Sr4RuSbO8 (C2/m)

This crystal was derived from Sr4RhTaO8 (C2/m; itself made from Sr2IrO4 by substitution) by replacing Ta by Sb, then replacing Rh by Ru.

How was it computed?
We optimised the atoms and lattice with plane-wave PBEsol, keeping the symmetry. We then ran r2SCAN on the result. For comparison we relaxed it with the machine-learned potential SevenNet-0.

Computing times, on virtual CPUs of a shared Intel Xeon (Granite Rapids) server
Method | k-points | One run
PBEsol | 8×8×4 | 89 s on 4 CPUs
r2SCAN | 8×8×4 | 2.3 min on 4 CPUs
HSEsol | 5×5×2 | 4.7 min on 6 CPUs
SevenNet-0 | n/a | under 1 s on 1 CPU
One run is the wall time to compute the 14-atom cell from scratch, at fixed geometry with those k-points, plus any analysis of its bands, orbitals and charges, which differs between methods.

A machine-learned potential finds that this structure, once disturbed, distorts and gains at least 7 meV per atom. The spins were started parallel, and another order may lie lower.

Where are the atoms?
{"space_group": "C2/m (No. 12)", "abc_angstrom": [13.19, 3.932, 7.955], "angles": [90, 107.55, 90], "sites": [["O", "2d", 0, 0.5, 0.5], ["O", "4i", 0.026, 0, 0.768], ["O", "4i", 0.1565, 0, 0.1106], ["O", "4i", 0.1666, 0, 0.5723], ["O", "2b", 0, 0.5, 0], ["Sr", "4i", 0.35, 0, 0.2066], ["Sr", "4i", 0.6436, 0, 0.3403], ["Ru", "2c", 0, 0, 0.5], ["Sb", "2a", 0, 0, 0]]}

What does the calculation predict?
Formation energy (eV/atom): PBEsol gives −2.259
Spin moment per atom (μB): PBEsol gives 0.03, r2SCAN gives 0.07
Volume per atom (Å³): PBEsol gives 14.05, SevenNet-0 gives 14.88
Bulk modulus (GPa): SevenNet-0 gives 93

It has no band gap in PBEsol, and the states at the Fermi level are mainly Ru d and O p.

What is known of its stability?
At 0 K, SevenNet-0 finds it unstable, with imaginary vibration in a supercell of 56 atoms (down to 99i cm⁻¹).